Relaxed structures: NbSb2

Biaxial strain was applied to NbSb2 in the (010) plane. Positive strain is tensile. The atoms and the rest of the lattice relaxed, so that the only stress is the imposed one.

NbSb2 (C2/m), relaxed in r2SCAN (VASP):
{"group": "C2/m", "cell": {"a": 10.285, "b": 3.674, "c": 8.397, "beta": 120.07}, "sites": [["Nb", "4i", 0.1518, 0, 0.1907], ["Sb", "4i", 0.0954, 0.5, 0.8905], ["Sb", "4i", 0.149, 0, 0.5357]]}

NbSb2 (C2/m), -1.6% biaxial strain in the (010) plane, relaxed in r2SCAN (VASP):
{"group": "C2/m", "cell": {"a": 10.121, "b": 3.721, "c": 8.263, "beta": 120.07}, "sites": [["Nb", "4i", 0.1515, 0, 0.1894], ["Sb", "4i", 0.0948, 0.5, 0.8881], ["Sb", "4i", 0.1498, 0, 0.537]]}

NbSb2 (C2/m), -1.6% biaxial strain in the (010) plane, relaxed in PBEsol (VASP):
{"group": "C2/m", "cell": {"a": 10.067, "b": 3.661, "c": 8.174, "beta": 120.03}, "sites": [["Nb", "4i", 0.151, 0, 0.1884], ["Sb", "4i", 0.0942, 0.5, 0.8844], ["Sb", "4i", 0.1495, 0, 0.5372]]}

NbSb2 (C2/m), -0.8% biaxial strain in the (010) plane, relaxed in r2SCAN (VASP):
{"group": "C2/m", "cell": {"a": 10.203, "b": 3.696, "c": 8.33, "beta": 120.07}, "sites": [["Nb", "4i", 0.1517, 0, 0.1901], ["Sb", "4i", 0.0951, 0.5, 0.8893], ["Sb", "4i", 0.1493, 0, 0.5363]]}

NbSb2 (C2/m), -0.8% biaxial strain in the (010) plane, relaxed in PBEsol (VASP):
{"group": "C2/m", "cell": {"a": 10.149, "b": 3.637, "c": 8.241, "beta": 120.03}, "sites": [["Nb", "4i", 0.1512, 0, 0.189], ["Sb", "4i", 0.0946, 0.5, 0.8855], ["Sb", "4i", 0.149, 0, 0.5363]]}

NbSb2 (C2/m), +0.8% biaxial strain in the (010) plane, relaxed in r2SCAN (VASP):
{"group": "C2/m", "cell": {"a": 10.368, "b": 3.652, "c": 8.464, "beta": 120.07}, "sites": [["Nb", "4i", 0.152, 0, 0.1914], ["Sb", "4i", 0.0956, 0.5, 0.8918], ["Sb", "4i", 0.1487, 0, 0.5352]]}

NbSb2 (C2/m), +0.8% biaxial strain in the (010) plane, relaxed in PBEsol (VASP):
{"group": "C2/m", "cell": {"a": 10.313, "b": 3.591, "c": 8.374, "beta": 120.03}, "sites": [["Nb", "4i", 0.1516, 0, 0.1904], ["Sb", "4i", 0.0953, 0.5, 0.888], ["Sb", "4i", 0.1483, 0, 0.5351]]}

NbSb2 (C2/m), +1.6% biaxial strain in the (010) plane, relaxed in r2SCAN (VASP):
{"group": "C2/m", "cell": {"a": 10.45, "b": 3.632, "c": 8.532, "beta": 120.07}, "sites": [["Nb", "4i", 0.1521, 0, 0.192], ["Sb", "4i", 0.0958, 0.5, 0.8931], ["Sb", "4i", 0.1486, 0, 0.5349]]}

NbSb2 (C2/m), +1.6% biaxial strain in the (010) plane, relaxed in PBEsol (VASP):
{"group": "C2/m", "cell": {"a": 10.394, "b": 3.57, "c": 8.44, "beta": 120.03}, "sites": [["Nb", "4i", 0.1518, 0, 0.191], ["Sb", "4i", 0.0956, 0.5, 0.8893], ["Sb", "4i", 0.1481, 0, 0.5347]]}

NbSb2 (C2/m), +1.6% biaxial strain in the (010) plane, other dimensions held, relaxed in r2SCAN (VASP):
{"group": "C2/m", "cell": {"a": 10.45, "b": 3.673, "c": 8.532, "beta": 120.07}, "sites": [["Nb", "4i", 0.1519, 0, 0.1917], ["Sb", "4i", 0.0957, 0.5, 0.8934], ["Sb", "4i", 0.1491, 0, 0.5354]]}

NbSb2 (C2/m), +1.6% biaxial strain in the (010) plane, other dimensions held, relaxed in PBEsol (VASP):
{"group": "C2/m", "cell": {"a": 10.394, "b": 3.614, "c": 8.44, "beta": 120.03}, "sites": [["Nb", "4i", 0.1515, 0, 0.1907], ["Sb", "4i", 0.0954, 0.5, 0.8897], ["Sb", "4i", 0.1487, 0, 0.5353]]}
